Pt2SiGe2 (R3m)

This crystal was modelled from Sn2SiGe2 (R3m; itself made from Sn by substitution) by replacing Sn by Pt.

Method
We optimised the atoms and lattice with plane-wave r2SCAN in VASP, keeping the symmetry. We then ran the hybrid HSE06 (VASP) on the result. For comparison we relaxed it with PBEsol (VASP) and the machine-learned potential PET-OMAD-S.

Computing times, on virtual CPUs of a shared Intel Xeon server
Method | k-points | One run
r2SCAN (VASP) | 9×9×9 | 3.4 min on 8 CPUs
PBEsol (VASP) | 9×9×9 | 2.3 min on 6 CPUs
SCAN (VASP) | 9×9×9 | 21 min on 2 CPUs
OFR2 (VASP) | 9×9×9 | 4.2 min on 4 CPUs
HSE06 (VASP) | 8×8×8 | 2.9 h on 16 CPUs
PET-OMAD-S | n/a | under 1 s on 1 CPU
One run is the wall time to compute the 10-atom cell from scratch, at fixed geometry with those k-points, plus any analysis of its bands, orbitals and charges, which differs between methods. HSE06 (VASP) takes its exact exchange from every second k-point along each axis.

An atom moved by 0.8 Å as the cell relaxed, so its bonds may not be those that it was built with. A machine-learned potential finds that this structure, once disturbed, distorts and gains at least 90 meV per atom. HSE06 tends to make a metal's bands too wide and its moments too large, so a GGA is often nearer to measurement. The density of states is a broadened average over interpolated bands, and can be 20% or more from the value at the Fermi level itself.

Structure
The crystal is trigonal (R3m). Its primitive cell in fractional coordinates:
a, b, c = 3.953, 3.953, 15.568 Å; α, β, γ = 90°, 97.29°, 120°
Si 0.4227 0.7113 0.134
Si 0.6953 0.8476 0.543
Ge 0.1837 0.0919 0.2756
Ge 0.8894 0.4447 0.3341
Ge 0.9956 0.4978 0.4934
Ge 0.8004 0.9002 0.7006
Pt 0.0749 0.0375 0.1124
Pt 0.5018 0.2509 0.7527
Pt 0.6101 0.305 0.9151
Pt 0.3261 0.6631 0.9892

Properties
Formation energy (eV/atom): r2SCAN gives 0.055, PBEsol gives 0.100, PET-OMAD-S gives 0.099
Volume per atom (Å³): r2SCAN gives 20.84, PBEsol gives 20.52, PET-OMAD-S gives 20.34
Density of states at E_F (states/eV per atom): r2SCAN gives 0.38, HSE06 gives 0.25, PBEsol gives 0.45

It has no band gap in r2SCAN. It has none in HSE06 either.

Stability
At 0 K, PET-OMAD-S finds it unstable against strain. In r2SCAN it is unstable against its elements.